Relaxed structures: PtAu2Zn

In PtAu2Zn, a fraction x of the Zn atoms was replaced by Hg. Every composition used one cell of 12 atoms with 3 of these sites, and the atoms and the lattice relaxed.

PtAu2Zn (Cmm2), relaxed in r2SCAN (our DFT code):
{"group": "Cmm2", "cell": {"a": 4.066, "b": 4.069, "c": 7.695}, "sites": [["Au", "2a", 0, 0, 0.4545], ["Au", "2b", 0, 0.5, 0.7335], ["Pt", "2a", 0, 0, 0.0007], ["Zn", "2b", 0, 0.5, 0.2123]]}

PtAu2Zn (Cmm2), relaxed in PBEsol (our DFT code):
{"group": "Cmm2", "cell": {"a": 4.04, "b": 4.049, "c": 7.603}, "sites": [["Au", "2a", 0, 0, 0.4559], ["Au", "2b", 0, 0.5, 0.7326], ["Pt", "2a", 0, 0, 0.9985], ["Zn", "2b", 0, 0.5, 0.2139]]}

PtAu2Zn (Cmm2), relaxed in BEEF-vdW (VASP):
{"group": "Cmm2", "cell": {"a": 4.156, "b": 4.157, "c": 7.802}, "sites": [["Au", "2a", 0, 0, 0.5447], ["Au", "2b", 0, 0.5, 0.2657], ["Pt", "2a", 0, 0, 0.9996], ["Zn", "2b", 0, 0.5, 0.7891]]}

PtAu2Zn (Cmm2), relaxed in r2SCAN+D3(BJ) (our DFT code):
{"group": "Cmm2", "cell": {"a": 4.048, "b": 4.058, "c": 7.609}, "sites": [["Au", "2a", 0, 0, 0.4544], ["Au", "2b", 0, 0.5, 0.7328], ["Pt", "2a", 0, 0, 0.0004], ["Zn", "2b", 0, 0.5, 0.2132]]}

PtAu2Zn (started in Cmm2), relaxed in HSE06 (our DFT code):
{"group": "P4mm", "cell": {"a": 2.888, "c": 7.675}, "sites": [["Au", "1a", 0, 0, 0.4572], ["Au", "1b", 0.5, 0.5, 0.7338], ["Pt", "1a", 0, 0, 0.9992], ["Zn", "1b", 0.5, 0.5, 0.2108]]}

PtAu2Zn (Cmm2), relaxed in HISS (our DFT code):
{"group": "Cmm2", "cell": {"a": 4.107, "b": 4.116, "c": 7.518}, "sites": [["Au", "2a", 0, 0, 0.5432], ["Au", "2b", 0, 0.5, 0.2666], ["Pt", "2a", 0, 0, 0.9995], ["Zn", "2b", 0, 0.5, 0.7898]]}

Pt3Au6Zn2Hg (Cmm2), relaxed in PBEsol (our DFT code):
{"group": "Cmm2", "cell": {"a": 4.034, "b": 12.298, "c": 7.817}, "sites": [["Au", "2a", 0, 0, 0.4783], ["Au", "2b", 0, 0.5, 0.734], ["Au", "4e", 0, 0.1677, 0.7329], ["Au", "4e", 0, 0.3288, 0.4621], ["Hg", "2b", 0, 0.5, 0.224], ["Pt", "2a", 0, 0, 0.9829], ["Pt", "4e", 0, 0.3307, 0.9903], ["Zn", "4e", 0, 0.169, 0.2064]]}

Pt3Au6Zn2Hg (Cmm2), relaxed in BEEF-vdW (VASP):
{"group": "Cmm2", "cell": {"a": 4.145, "b": 12.64, "c": 8.068}, "sites": [["Au", "2a", 0, 0, 0.4811], ["Au", "2b", 0, 0.5, 0.7365], ["Au", "4e", 0, 0.1676, 0.7348], ["Au", "4e", 0, 0.3283, 0.4621], ["Hg", "2b", 0, 0.5, 0.224], ["Pt", "2a", 0, 0, 0.984], ["Pt", "4e", 0, 0.3307, 0.9911], ["Zn", "4e", 0, 0.1693, 0.2005]]}

Pt3Au6Zn2Hg (Cmm2), relaxed in r2SCAN+D3(BJ) (our DFT code):
{"group": "Cmm2", "cell": {"a": 4.042, "b": 12.348, "c": 7.827}, "sites": [["Au", "2a", 0, 0, 0.4787], ["Au", "2b", 0, 0.5, 0.7347], ["Au", "4e", 0, 0.1677, 0.7331], ["Au", "4e", 0, 0.3283, 0.4603], ["Hg", "2b", 0, 0.5, 0.2246], ["Pt", "2a", 0, 0, 0.9844], ["Pt", "4e", 0, 0.3305, 0.992], ["Zn", "4e", 0, 0.1689, 0.2048]]}

Pt3Au6Zn2Hg (Cmm2), relaxed in HSE06 (our DFT code):
{"group": "Cmm2", "cell": {"a": 4.096, "b": 12.454, "c": 7.826}, "sites": [["Au", "2a", 0, 0, 0.4791], ["Au", "2b", 0, 0.5, 0.7353], ["Au", "4e", 0, 0.1676, 0.7341], ["Au", "4e", 0, 0.3285, 0.4633], ["Hg", "2b", 0, 0.5, 0.2234], ["Pt", "2a", 0, 0, 0.9843], ["Pt", "4e", 0, 0.3307, 0.9913], ["Zn", "4e", 0, 0.1683, 0.2017]]}

Pt3Au6Zn2Hg (Cmm2), relaxed in HISS (our DFT code):
{"group": "Cmm2", "cell": {"a": 4.091, "b": 12.432, "c": 7.803}, "sites": [["Au", "2a", 0, 0, 0.4785], ["Au", "2b", 0, 0.5, 0.7353], ["Au", "4e", 0, 0.1676, 0.7342], ["Au", "4e", 0, 0.3286, 0.4631], ["Hg", "2b", 0, 0.5, 0.2234], ["Pt", "2a", 0, 0, 0.985], ["Pt", "4e", 0, 0.3307, 0.992], ["Zn", "4e", 0, 0.1681, 0.201]]}

Pt3Au6ZnHg2 (Cmm2), relaxed in PBEsol (our DFT code):
{"group": "Cmm2", "cell": {"a": 4.063, "b": 12.332, "c": 8.005}, "sites": [["Au", "2a", 0, 0, 0.4749], ["Au", "2b", 0, 0.5, 0.7334], ["Au", "4e", 0, 0.1666, 0.7334], ["Au", "4e", 0, 0.3364, 0.4792], ["Hg", "4e", 0, 0.1621, 0.2215], ["Pt", "2a", 0, 0, 0.9798], ["Pt", "4e", 0, 0.3345, 0.978], ["Zn", "2b", 0, 0.5, 0.1904]]}

Pt3Au6ZnHg2 (Cmm2), relaxed in BEEF-vdW (VASP):
{"group": "Cmm2", "cell": {"a": 4.18, "b": 12.639, "c": 8.331}, "sites": [["Au", "2a", 0, 0, 0.4796], ["Au", "2b", 0, 0.5, 0.736], ["Au", "4e", 0, 0.1668, 0.7359], ["Au", "4e", 0, 0.3362, 0.4821], ["Hg", "4e", 0, 0.1605, 0.2214], ["Pt", "2a", 0, 0, 0.9777], ["Pt", "4e", 0, 0.3333, 0.9782], ["Zn", "2b", 0, 0.5, 0.1741]]}

Pt3Au6ZnHg2 (Cmm2), relaxed in r2SCAN+D3(BJ) (our DFT code):
{"group": "Cmm2", "cell": {"a": 4.073, "b": 12.37, "c": 8.04}, "sites": [["Au", "2a", 0, 0, 0.4747], ["Au", "2b", 0, 0.5, 0.7339], ["Au", "4e", 0, 0.1667, 0.7339], ["Au", "4e", 0, 0.3368, 0.4791], ["Hg", "4e", 0, 0.1617, 0.2218], ["Pt", "2a", 0, 0, 0.9805], ["Pt", "4e", 0, 0.3343, 0.9793], ["Zn", "2b", 0, 0.5, 0.1853]]}

PtAu2Hg (Cmm2), relaxed in r2SCAN (our DFT code):
{"group": "Cmm2", "cell": {"a": 4.188, "b": 4.211, "c": 8.021}, "sites": [["Au", "2a", 0, 0, 0.4837], ["Au", "2b", 0, 0.5, 0.7327], ["Hg", "2b", 0, 0.5, 0.2138], ["Pt", "2a", 0, 0, 0.9707]]}

PtAu2Hg (Cmm2), relaxed in PBEsol (our DFT code):
{"group": "Cmm2", "cell": {"a": 4.146, "b": 4.17, "c": 7.949}, "sites": [["Au", "2a", 0, 0, 0.4829], ["Au", "2b", 0, 0.5, 0.7319], ["Hg", "2b", 0, 0.5, 0.2155], ["Pt", "2a", 0, 0, 0.9705]]}

PtAu2Hg (started in Cmm2), relaxed in BEEF-vdW (VASP):
{"group": "P4mm", "cell": {"a": 3.028, "c": 8.227}, "sites": [["Au", "1a", 0, 0, 0.4856], ["Au", "1b", 0.5, 0.5, 0.7338], ["Hg", "1b", 0.5, 0.5, 0.2124], ["Pt", "1a", 0, 0, 0.9691]]}

PtAu2Hg (Cmm2), relaxed in r2SCAN+D3(BJ) (our DFT code):
{"group": "Cmm2", "cell": {"a": 4.164, "b": 4.201, "c": 7.939}, "sites": [["Au", "2a", 0, 0, 0.4829], ["Au", "2b", 0, 0.5, 0.7321], ["Hg", "2b", 0, 0.5, 0.2149], ["Pt", "2a", 0, 0, 0.971]]}

PtAu2Hg (Cmm2), relaxed in HSE06 (our DFT code):
{"group": "Cmm2", "cell": {"a": 4.206, "b": 4.221, "c": 7.957}, "sites": [["Au", "2a", 0, 0, 0.4831], ["Au", "2b", 0, 0.5, 0.7331], ["Hg", "2b", 0, 0.5, 0.213], ["Pt", "2a", 0, 0, 0.9717]]}

PtAu2Hg (Cmm2), relaxed in HISS (our DFT code):
{"group": "Cmm2", "cell": {"a": 4.202, "b": 4.212, "c": 7.934}, "sites": [["Au", "2a", 0, 0, 0.4825], ["Au", "2b", 0, 0.5, 0.7331], ["Hg", "2b", 0, 0.5, 0.2128], ["Pt", "2a", 0, 0, 0.9725]]}
